Relaxed structures: HgZn5Te6

In HgZn5Te6, one Zn atom in 10 (site 1 of 3) was replaced by Li, Ga or Ag. All runs used one cell of 24 atoms, in which the atoms and the lattice relaxed.

Li substituting for Zn (site 1 of 3) in HgZn5Te6 (R3), 1 in 10, relaxed in r2SCAN:
24
Lattice="3.7681 -6.5245 0.0011 -3.7721 -6.5268 0.0228 -3.7287 2.1999 -14.4393" pbc="T T T"
Zn -4.972 -4.309 -14.371
Zn -4.982 -0.003 -14.429
Te -1.266 -6.617 -11.788
Te -1.294 -2.053 -11.812
Te -4.861 -4.311 -11.728
Zn -3.717 -6.533 -10.798
Hg 0.015 -4.32 -10.729
Zn -3.708 -2.122 -10.728
Te -3.72 -6.54 -8.187
Te -3.71 -2.091 -8.114
Te 0.008 -4.318 -7.974
Zn -1.268 -6.497 -7.28
Zn -1.219 -2.111 -7.28
Li -4.933 -4.334 -7.207
Te -1.358 -6.421 -4.571
Te -1.124 -2.161 -4.571
Te -1.339 -11.04 -4.505
Hg -0.026 -8.734 -3.642
Zn -0.003 -4.363 -3.593
Zn -3.781 -6.526 -3.49
Te -0.021 -4.362 -0.932
Te -0.008 -8.694 -0.8
Te -3.764 -6.54 -0.831
Zn 2.483 -4.35 -0.021

Li substituting for Zn (site 1 of 3) in HgZn5Te6 (R3), 1 in 10, relaxed in PBEsol:
24
Lattice="3.7342 -6.4666 0.0005 -3.7387 -6.4692 0.0254 -3.6888 2.1828 -14.31" pbc="T T T"
Zn -4.931 -0.001 -14.3
Zn -4.922 -4.269 -14.241
Te -1.247 -6.554 -11.68
Te -1.276 -2.036 -11.705
Te -4.813 -4.27 -11.618
Zn -3.678 -6.473 -10.698
Hg 0.023 -4.281 -10.635
Zn -3.669 -2.102 -10.627
Te -3.689 -6.469 -8.107
Te -3.675 -2.074 -8.034
Te 0.029 -4.276 -7.896
Zn -1.251 -6.433 -7.213
Zn -1.201 -2.09 -7.213
Li -4.877 -4.287 -7.14
Te -1.331 -10.946 -4.476
Te -1.348 -6.369 -4.533
Te -1.119 -2.143 -4.532
Hg -0.03 -8.66 -3.61
Zn -0.007 -4.326 -3.563
Zn -3.749 -6.47 -3.454
Te -0.022 -4.324 -0.926
Te -0.01 -8.618 -0.797
Te -3.73 -6.483 -0.82
Zn 2.46 -4.312 -0.022

Ga substituting for Zn (site 1 of 3) in HgZn5Te6 (R3), 1 in 10, relaxed in r2SCAN:
24
Lattice="3.7983 -6.5912 0.0047 -3.8202 -6.6038 0.017 -3.7823 2.2164 -14.3619" pbc="T T T"
Zn -5.045 -4.36 -14.324
Te -1.306 -6.702 -11.71
Te -4.919 -4.358 -11.658
Te -1.328 -2.072 -11.726
Zn -3.787 -6.6 -10.818
Hg 0.01 -4.377 -10.794
Zn -3.767 -2.157 -10.723
Te -3.76 -6.689 -8.153
Te -3.733 -2.068 -8.055
Te -0.107 -4.383 -7.966
Zn -1.321 -6.572 -7.152
Ga -5.059 -4.405 -7.239
Zn -1.245 -2.139 -7.148
Te -1.347 -11.143 -4.457
Te -1.371 -6.492 -4.505
Te -1.132 -2.184 -4.502
Hg -0.012 -8.794 -3.584
Zn -0.021 -4.409 -3.597
Zn -3.81 -6.619 -3.487
Te -0.016 -4.41 -0.93
Te -0.019 -8.799 -0.761
Te -3.813 -6.614 -0.823
Zn 2.5 -4.398 -0.021
Zn -1.259 -2.232 -0.007

Ga substituting for Zn (site 1 of 3) in HgZn5Te6 (R3), 1 in 10, relaxed in PBEsol:
24
Lattice="3.777 -6.5518 0.0036 -3.79 -6.5593 0.0105 -3.7683 2.1968 -14.1947" pbc="T T T"
Zn -5.017 -4.333 -14.182
Te -1.301 -6.672 -11.571
Te -1.333 -2.065 -11.579
Te -4.89 -4.335 -11.536
Zn -3.769 -6.558 -10.714
Hg 0.007 -4.358 -10.708
Zn -3.758 -2.158 -10.6
Te -3.745 -6.632 -8.056
Te -0.095 -4.36 -7.887
Te -3.73 -2.083 -7.946
Ga -5.036 -4.386 -7.151
Zn -1.309 -6.535 -7.062
Zn -1.239 -2.137 -7.058
Te -1.323 -11.064 -4.413
Te -1.355 -6.45 -4.443
Te -1.123 -2.166 -4.44
Zn -0.016 -4.376 -3.57
Hg -0.002 -8.732 -3.542
Zn -3.779 -6.573 -3.454
Te -0.009 -4.379 -0.925
Te -3.786 -6.565 -0.812
Te -0.012 -8.744 -0.743
Zn 2.483 -4.372 -0.024
Zn -1.246 -2.218 -0.018

Ag substituting for Zn (site 1 of 3) in HgZn5Te6 (R3), 1 in 10, relaxed in r2SCAN:
24
Lattice="3.7794 -6.5424 -0.0002 -3.7766 -6.5408 0.0216 -3.737 2.2048 -14.4562" pbc="T T T"
Zn -4.978 -4.316 -14.384
Te -1.265 -6.639 -11.811
Te -1.299 -2.055 -11.835
Te -4.868 -4.321 -11.733
Zn -3.721 -6.547 -10.842
Hg 0.015 -4.331 -10.789
Zn -3.715 -2.127 -10.767
Te -3.702 -6.597 -8.214
Te -3.7 -2.075 -8.137
Te -0.045 -4.334 -8.016
Zn -1.264 -6.527 -7.247
Ag -4.953 -4.352 -7.237
Zn -1.219 -2.12 -7.246
Te -1.354 -6.436 -4.564
Te -1.127 -2.164 -4.562
Te -1.329 -11.053 -4.474
Hg -0.017 -8.739 -3.623
Zn -0.006 -4.369 -3.6
Zn -3.782 -6.542 -3.495
Te -0.018 -4.372 -0.933
Te -0.001 -8.71 -0.787
Te -3.764 -6.553 -0.831
Zn 2.492 -4.362 -0.03
Zn -1.247 -2.207 0.003

Ag substituting for Zn (site 1 of 3) in HgZn5Te6 (R3), 1 in 10, relaxed in PBEsol:
24
Lattice="3.7446 -6.4813 -0.0006 -3.7429 -6.4803 0.0178 -3.7093 2.1796 -14.3326" pbc="T T T"
Zn -4.939 -4.278 -14.26
Te -1.261 -6.582 -11.71
Te -1.295 -2.04 -11.734
Te -4.835 -4.283 -11.633
Zn -3.695 -6.489 -10.747
Hg 0.003 -4.295 -10.702
Zn -3.688 -2.113 -10.666
Te -3.68 -6.528 -8.139
Te -3.678 -2.075 -8.057
Te -0.034 -4.298 -7.948
Zn -1.255 -6.47 -7.191
Ag -4.917 -4.319 -7.177
Zn -1.211 -2.107 -7.187
Te -1.313 -10.946 -4.455
Te -1.341 -6.378 -4.532
Te -1.119 -2.143 -4.526
Hg -0.017 -8.655 -3.592
Zn -0.004 -4.329 -3.574
Zn -3.748 -6.48 -3.469
Te -0.017 -4.332 -0.931
Te 0 -8.628 -0.785
Te -3.728 -6.491 -0.828
Zn 2.469 -4.322 -0.031
Zn -1.233 -2.187 0.002
